Relaxed structures: AsAl3B2N6

Hydrostatic pressure was applied to AsAl3B2N6. The atoms and the lattice relaxed at each pressure.

AsAl3B2N6 (P3m1), unstable to distortion according to a learned potential, relaxed in rev-vdW-DF2 (VASP):
{"group": "P3m1", "cell": {"a": 2.92, "c": 15.456}, "sites": [["Al", "1a", 0, 0, 0.4994], ["Al", "1b", "1/3", "2/3", 0.6668], ["Al", "1c", "2/3", "1/3", 0.3322], ["As", "1a", 0, 0, 0.0023], ["B", "1b", "1/3", "2/3", 0.1768], ["B", "1c", "2/3", "1/3", 0.8129], ["N", "1a", 0, 0, 0.3772], ["N", "1a", 0, 0, 0.8398], ["N", "1b", "1/3", "2/3", 0.0786], ["N", "1b", "1/3", "2/3", 0.5446], ["N", "1c", "2/3", "1/3", 0.2084], ["N", "1c", "2/3", "1/3", 0.711]]}

AsAl3B2N6 (P3m1), at 1.5 GPa, relaxed in rev-vdW-DF2 (VASP):
{"group": "P3m1", "cell": {"a": 2.912, "c": 15.39}, "sites": [["Al", "1a", 0, 0, 0.4995], ["Al", "1b", "1/3", "2/3", 0.6673], ["Al", "1c", "2/3", "1/3", 0.3318], ["As", "1a", 0, 0, 0.0008], ["B", "1b", "1/3", "2/3", 0.1762], ["B", "1c", "2/3", "1/3", 0.8138], ["N", "1a", 0, 0, 0.3771], ["N", "1a", 0, 0, 0.8412], ["N", "1b", "1/3", "2/3", 0.0777], ["N", "1b", "1/3", "2/3", 0.5449], ["N", "1c", "2/3", "1/3", 0.2078], ["N", "1c", "2/3", "1/3", 0.7118]]}

AsAl3B2N6 (P3m1), at 3 GPa, relaxed in rev-vdW-DF2 (VASP):
{"group": "P3m1", "cell": {"a": 2.905, "c": 15.336}, "sites": [["Al", "1a", 0, 0, 0.4995], ["Al", "1b", "1/3", "2/3", 0.6677], ["Al", "1c", "2/3", "1/3", 0.3315], ["As", "1a", 0, 0, 0.9998], ["B", "1b", "1/3", "2/3", 0.1757], ["B", "1c", "2/3", "1/3", 0.8144], ["N", "1a", 0, 0, 0.377], ["N", "1a", 0, 0, 0.8422], ["N", "1b", "1/3", "2/3", 0.0771], ["N", "1b", "1/3", "2/3", 0.5452], ["N", "1c", "2/3", "1/3", 0.2074], ["N", "1c", "2/3", "1/3", 0.7125]]}

AsAl3B2N6 (P3m1), at 6 GPa, relaxed in rev-vdW-DF2 (VASP):
{"group": "P3m1", "cell": {"a": 2.89, "c": 15.247}, "sites": [["Al", "1a", 0, 0, 0.4995], ["Al", "1b", "1/3", "2/3", 0.6681], ["Al", "1c", "2/3", "1/3", 0.331], ["As", "1a", 0, 0, 0.9982], ["B", "1b", "1/3", "2/3", 0.1752], ["B", "1c", "2/3", "1/3", 0.8154], ["N", "1a", 0, 0, 0.377], ["N", "1a", 0, 0, 0.8436], ["N", "1b", "1/3", "2/3", 0.0763], ["N", "1b", "1/3", "2/3", 0.5456], ["N", "1c", "2/3", "1/3", 0.2068], ["N", "1c", "2/3", "1/3", 0.7134]]}
